Crystal record: Ta4RuS8 (P-3m1)

This crystal was built from Ta4MoS8 (P-3m1) by replacing Mo by Ru.

VASP relaxed the cell in PBE+D3(BJ), with PBE PAW potentials (S, Ru_pv, Ta_pv), a 450 eV cutoff, Gaussian smearing of 0.1 eV.

Computing times, on virtual CPUs of a shared server
Method | k-points | One run
PBE+D3(BJ) (VASP) | 11×11×1 | 2.4 min on 2 CPUs
One run is the wall time to compute the 13-atom cell from scratch, at fixed geometry with those k-points, plus any analysis of its bands, orbitals and charges, which differs between methods.

The density of states is a broadened average over interpolated bands, and can be 20% or more from the value at the Fermi level itself. The formation energy's elemental references include the S8 molecule.

Property | PBE+D3(BJ)
Formation energy (eV/atom) | −1.042
Volume per atom (Å³) | 17.32
Density of states within 0.4 eV of E_F (states/eV per atom) | 0.49

It has no band gap in PBE+D3(BJ), and the states at the Fermi level are mainly Ta d and Ru d.

The crystal is trigonal (P-3m1). Its primitive cell in extended XYZ format, in Å:
13
Lattice="0 2.8786 1.662 0 -2.8786 1.662 23.5349 0 0" pbc="T T T"
S 10.362 -0.96 1.662
S 22.167 -0.96 1.662
S 13.172 0.96 1.662
S 1.368 0.96 1.662
S 16.302 0.96 1.662
S 4.481 0.96 1.662
S 7.233 -0.96 1.662
S 19.053 -0.96 1.662
Ru 11.767 0 0
Ta 8.784 0 0
Ta 20.613 0 0
Ta 14.751 0 0
Ta 2.922 0 0